Monoclinic Li3V2CrO6 from first principles

The starting structure is Materials Project mp-757208.

Method
VASP relaxed the atoms and the lattice in PBE+U, with PBE PAW potentials (Li_sv, O, V_pv, Cr_pv), a 520 eV cutoff, Gaussian smearing of 0.05 eV, U = 3.25 eV on V d, U = 3.7 eV on Cr d and 8×4×2 k-points along the computed cell's own vectors. r2SCAN was run once at that geometry, with no U, from the same starting spins. Its potential for Cr has the 3p shell in the core. The spins are collinear and spin–orbit coupling is left out, so no moment has an orbital part. An atom's moment is the part within a sphere round it, so the atoms' moments needn't add up to the cell's. In a test, such moments on V to Ni lay typically 0.2 to 0.4 μB from measured ordered moments. In a test, a search of spin orders like the one below ended with antiparallel spins for three in four known antiferromagnets, and with parallel ones for seven in eight ferromagnets.

Computing times, on virtual CPUs of a shared server
Method | k-points | Work | Runs | Total CPU time
PBE+U (VASP) | 8×4×2 | 1 cell of 24 atoms, relaxed | 10 | 6.2 h
r2SCAN (VASP) | 8×4×2 | 1 cell of 24 atoms, fixed geometry | 1 | 68 min
A total includes any relaxation, mostly from another method's geometry, and further runs for band edges, spin states, other properties or references, whose cells and meshes can differ.

The PBE+U formation energy is against the pure elements, each relaxed by the same method but with no U on V or Cr. It includes the fitted corrections of Wang et al. (2021) that the Materials Project uses: −0.687 eV for each O, −1.700 eV for each V and −1.999 eV for each Cr. In a test on known compounds, such values lay typically 0.05 eV per atom from measured enthalpies, and over 0.18 in one case of ten. It doesn't show whether the crystal is stable against other compounds.

Structure
The crystal is monoclinic (C2/m). Its 24-atom cell in JSON:
{"lattice_angstrom": [[0.0, 2.9681, 0.0], [-1.4263, 0.0, 5.7767], [13.0609, 0.0, 0.0276]], "species": ["Li", "Li", "Li", "Li", "Li", "Li", "O", "O", "O", "O", "O", "O", "O", "O", "O", "O", "O", "O", "V", "V", "V", "V", "Cr", "Cr"], "fractional": [[0.5, 0.5, 0.0], [0.5, 0.1684, 0.337], [0.0, 0.8316, 0.163], [0.0, 0.5, 0.5], [0.0, 0.1684, 0.837], [0.5, 0.8316, 0.663], [0.0, 0.9056, 0.3389], [0.5, 0.0944, 0.1611], [0.5, 0.5717, 0.1693], [0.0, 0.4283, 0.3307], [0.0, 0.2344, 0.0028], [0.5, 0.7656, 0.4972], [0.5, 0.9056, 0.8389], [0.0, 0.0944, 0.6611], [0.0, 0.5717, 0.6693], [0.5, 0.4283, 0.8307], [0.5, 0.2344, 0.5028], [0.0, 0.7656, 0.9972], [0.5, 0.6667, 0.3337], [0.0, 0.3333, 0.1663], [0.0, 0.6667, 0.8337], [0.5, 0.3333, 0.6663], [0.5, 0.0, 0.0], [0.0, 0.0, 0.5]]}

Spin moments in μB, in the same order of atoms:
PBE+U: 0.00 0.00 0.00 0.00 0.00 0.00 0.00 0.00 0.01 −0.01 −0.01 0.01 0.00 0.00 −0.01 0.01 0.01 −0.01 1.84 −1.84 −1.84 1.84 2.90 −2.90
r2SCAN: 0.00 0.00 0.00 0.00 0.00 0.00 0.00 0.00 0.01 −0.01 0.00 0.00 0.00 0.00 −0.01 0.01 0.00 0.00 1.75 −1.75 −1.75 1.75 2.82 −2.82

Results
Property | Method and value
Net spin moment of the 24-atom cell | PBE+U gives 0.00 μB, r2SCAN gives 0.00 μB
Formation energy | PBE+U gives −2.470 eV/atom
Volume | PBE+U gives 9.34 Å³ per atom

In PBE+U the state given has antiparallel spins that cancel, and a gap at the computed k-points. Its spins started with sizes of 3 μB on V and 4 μB on Cr. The cell was doubled to hold this order. The crystal was first relaxed from a start with parallel spins, and two other patterns of signs were then tried at that geometry. The lower lay 32 meV per atom of Cr or V below the first state, so it was relaxed in its turn and is the one given. The first had parallel spins, with a net moment of 14.00 μB for this cell. An order that wasn't tried may lie lower. The relaxation kept the symmetry of the atoms and their starting spins. Any distortions of under 0.02 Å were then averaged out.